Ag5Se2S (Imm2)

The starting structure is a calculated one from the Alexandria database (agm005866900).

Our DFT code relaxed the cell in PBEsol, with our DFT code's soft PAW datasets, plane waves to 420 eV, Gaussian smearing of 0.1 eV. That geometry also served for the hybrid HSE06 (our DFT code). A copy was also relaxed with the machine-learned potential PET-OMAD-S.

Computing times, on virtual CPUs of a shared AMD EPYC server
Method | k-points | One run
PBEsol (our DFT code) | 9×9×9 | 2.2 min on 1 CPU
r2SCAN (VASP) | 9×9×9 | not given
OFR2 (VASP) | 9×9×9 | not given
v2-sregTM (VASP) | 9×9×9 | not given
HSE06 (our DFT code) | 9×9×9 | 82 s on 16 CPUs
PET-OMAD-S | n/a | under 1 s on 1 CPU
One run is the wall time to compute the 8-atom cell from scratch, at fixed geometry with those k-points, plus any analysis of its bands, orbitals and charges, which differs between methods.

The formation energy's elemental references include the S8 molecule. HSE06 tends to make a metal's bands too wide and its moments too large, so a GGA is often nearer to measurement. The density of states is a broadened average over interpolated bands, and can be 20% or more from the value at the Fermi level itself.

The crystal is orthorhombic (Imm2). Its primitive cell in POSCAR format:
Ag5Se2S
1.0
-4.378 0 0
0 0 -6.1046
2.189 -6.1974 -3.0523
S Se Ag
1 2 5
Direct
0.5 0.1949 0
0.1468 0.517 0.2936
0.8532 0.8106 0.7064
0 0.01 0
0.3329 0.0893 0.6658
0.6671 0.755 0.3342
0.3256 0.5849 0.6512
0.6744 0.2361 0.3488

Formation energy (eV/atom): PBEsol gives 0.007, PET-OMAD-S gives 0.009
Volume per atom (Å³): PBEsol gives 20.70, PET-OMAD-S gives 20.62
Bulk modulus (GPa): PBEsol gives 48, PET-OMAD-S gives 47
Density of states at E_F (states/eV per atom): PBEsol gives 0.50, HSE06 gives 0.41
Shear modulus (GPa): PBEsol gives 11, PET-OMAD-S gives 12
Debye temperature from elasticity (K): PBEsol gives 153, PET-OMAD-S gives 156
Highest phonon at Γ (cm⁻¹): PBEsol gives 255, PET-OMAD-S gives 244

It has no band gap in PBEsol, and the states at the Fermi level are mainly Se p and Ag d. It has none in HSE06 either.

At 0 K, PBEsol finds no imaginary vibration at the zone centre.